Crystal record: Mn2Ir5AlB2 (P4/mbm)

The starting structure is that of Mg2Ir5AlB2 (P4/mbm), with Mg replaced by Mn.

Method
VASP relaxed the atoms and the lattice in PBE, with PBE PAW potentials (B, Al, Mn_pv, Ir), a 520 eV cutoff, Gaussian smearing of 0.1 eV and 3×3×9 k-points along the computed cell's own vectors. The spins are collinear and spin–orbit coupling is left out, so no moment has an orbital part. An atom's moment is the part within a sphere round it, so the atoms' moments needn't add up to the cell's. In a test, such moments on V to Ni lay typically 0.2 to 0.4 μB from measured ordered moments. In a test, a search of spin orders like the one below ended with antiparallel spins for three in four known antiferromagnets, and with parallel ones for seven in eight ferromagnets.

Computing times, on virtual CPUs of a shared Intel Xeon server
Method | k-points | Work | Runs | Total CPU time
PBE (VASP) | 3×3×9 | 1 cell of 20 atoms, relaxed | 6 | 1.7 h
A total includes any relaxation, mostly from another method's geometry, and further runs for band edges, spin states, other properties or references, whose cells and meshes can differ.

The PBE formation energy is against the pure elements, each relaxed by the same method, and has no fitted corrections. In a test on known compounds, such values lay typically 0.05 eV per atom from measured enthalpies, and over 0.18 in one case of ten. It doesn't show whether the crystal is stable against other compounds.

Results
Net spin moment of the 20-atom cell: PBE gives 0.00 μB
Formation energy: PBE gives −0.398 eV/atom
Volume: PBE gives 12.86 Å³ per atom

In PBE the state given has antiparallel spins that cancel, and no gap or one of under 0.1 eV. Its spins started with sizes of 4 μB on Mn. The crystal was first relaxed from a start with parallel spins, and two other patterns of signs were then tried at that geometry. The lower lay 67 meV per atom of Mn below the first state, so it was relaxed in its turn and is the one given. The first had parallel spins, with a net moment of 16.46 μB for this cell. An order that wasn't tried may lie lower. The relaxation kept the symmetry of the atoms and their starting spins. Any distortions of under 0.02 Å were then averaged out.

Structure
The crystal is tetragonal (P4/mbm). Its 20-atom cell in extended XYZ format, in Å:
20
Lattice="9.3852 0 0 0 9.3852 0 0 0 2.9208" pbc="T T T"
B 1.184 3.509 0
B 3.509 8.202 0
B 5.876 1.184 0
B 8.202 5.876 0
Al 0 0 0
Al 4.693 4.693 0
Mn 1.668 6.361 0
Mn 3.024 1.668 0
Mn 6.361 7.717 0
Mn 7.717 3.024 0
Ir 0 4.693 1.46
Ir 0.664 1.999 1.46
Ir 1.999 8.721 1.46
Ir 2.693 4.029 1.46
Ir 4.029 6.692 1.46
Ir 4.693 0 1.46
Ir 5.357 2.693 1.46
Ir 6.692 5.357 1.46
Ir 7.386 0.664 1.46
Ir 8.721 7.386 1.46

Spin moments in μB, in the same order of atoms:
PBE: 0.00 0.00 0.00 0.00 0.00 0.00 3.81 −3.81 −3.81 3.81 0.14 0.00 0.00 0.00 0.00 −0.14 0.00 0.00 0.00 0.00